Relaxed structures: Ba2ZrTiO6

In Ba2ZrTiO6, every Ti atom was replaced by Sn or Pb. Each began in the structure of Ba2ZrTiO6, and the atoms and the lattice relaxed within its symmetry.

Ba2ZrSnO6 (Fm-3m), relaxed in PBE (VASP):
{"group": "Fm-3m", "cell": {"a": 8.417}, "sites": [["Ba", "8c", 0.25, 0.25, 0.25], ["O", "24e", 0, 0, 0.2504], ["Sn", "4b", 0, 0, 0.5], ["Zr", "4a", 0, 0, 0]]}

Ba2ZrPbO6 (Fm-3m), held on the lattice of Ba2ZrTiO6, relaxed in PBE (VASP):
{"group": "Fm-3m", "cell": {"a": 8.261}, "sites": [["Ba", "8c", 0.25, 0.25, 0.25], ["O", "24e", 0, 0, 0.2457], ["Pb", "4b", 0, 0, 0.5], ["Zr", "4a", 0, 0, 0]]}
